Relaxed structures: Zn5S3Te2

One point defect at a time was put into Zn5S3Te2: Zn vacancy (site 3 of 3); Te vacancy. The perfect cell has 40 atoms. Its lattice was held, and the atoms relaxed.

A neutral Zn vacancy (site 3 of 3) in Zn5S3Te2 (C2), 40-atom cell, relaxed in PBEsol:
{"group": "C2", "cell": {"a": 17.799, "b": 11.27, "c": 12.575, "beta": 134.89}, "sites": [["S", "4c", 0.1545, 0.1759, 0.1001], ["S", "4c", 0.1567, 0.6774, 0.1106], ["S", "4c", 0.1576, 0.4332, 0.609], ["S", "4c", 0.1577, 0.9318, 0.6116], ["S", "4c", 0.2435, 0.4203, 0.9924], ["S", "4c", 0.2493, 0.6781, 0.4986], ["Te", "4c", 0.034, 0.1646, 0.6411], ["Te", "4c", 0.0483, 0.4205, 0.1994], ["Te", "4c", 0.0517, 0.6793, 0.7002], ["Te", "4c", 0.0557, 0.9265, 0.2072], ["Zn", "2a", 0, 0.273, 0], ["Zn", "2a", 0, 0.777, 0], ["Zn", "2b", 0, 0.5295, 0.5], ["Zn", "4c", 0.1143, 0.5554, 0.9238], ["Zn", "4c", 0.1149, 0.3019, 0.4295], ["Zn", "4c", 0.1198, 0.8058, 0.438], ["Zn", "4c", 0.1227, 0.0283, 0.946], ["Zn", "4c", 0.2011, 0.3078, 0.7939], ["Zn", "4c", 0.2088, 0.8162, 0.8013], ["Zn", "4c", 0.2091, 0.556, 0.3085], ["Zn", "4c", 0.2098, 0.0695, 0.3073]]}

A neutral Te vacancy in Zn5S3Te2 (C2), 40-atom cell, relaxed in PBEsol:
39
Lattice="-6.2843 -5.6352 6.3014 6.2843 -5.6352 -6.3014 6.2904 5.6352 6.3074" pbc="T T T"
Zn 5.117 -3.572 -2.638
S 6.987 -4.79 -1.971
Zn 2.319 -6.217 -1.51
Te 4.423 -1.987 -0.676
Zn 6.389 -0.405 0.035
Zn 0.246 -2.877 0.067
Te 8.284 -2.205 0.479
Te 1.784 -4.838 0.661
Zn 10.076 -0.605 1.415
Zn 3.818 -3.359 1.462
S 5.714 0.811 1.941
S -0.578 -7.629 1.969
S 5.634 -4.757 1.959
S -0.662 -1.994 1.955
Zn 7.384 -3.325 2.641
Zn 7.517 2.106 2.608
Zn 1.286 -6.397 2.742
Zn 1.174 -0.706 2.663
S 9.436 0.837 3.129
S 3.203 -7.69 3.17
S 3.096 -1.942 3.153
Zn 5.023 -6.314 3.621
Zn -1.204 -3.542 3.676
Zn 4.63 -0.168 3.936
S 6.684 -1.781 4.319
S 6.884 3.657 4.307
S 0.619 -4.833 4.369
Zn 3.069 1.651 4.723
Zn 2.41 -3.392 4.816
Zn -3.884 -6.175 4.874
Te 4.43 -4.779 5.642
Te -1.875 -1.92 5.598
Zn 6.287 -3.039 6.223
Zn -0.023 -0.187 6.273
Te 1.85 -1.91 6.923
Te -4.443 -4.748 6.966
Zn -2.331 -3.387 7.7
Zn 3.789 -0.788 8.123
S 3.1 0.911 9.469
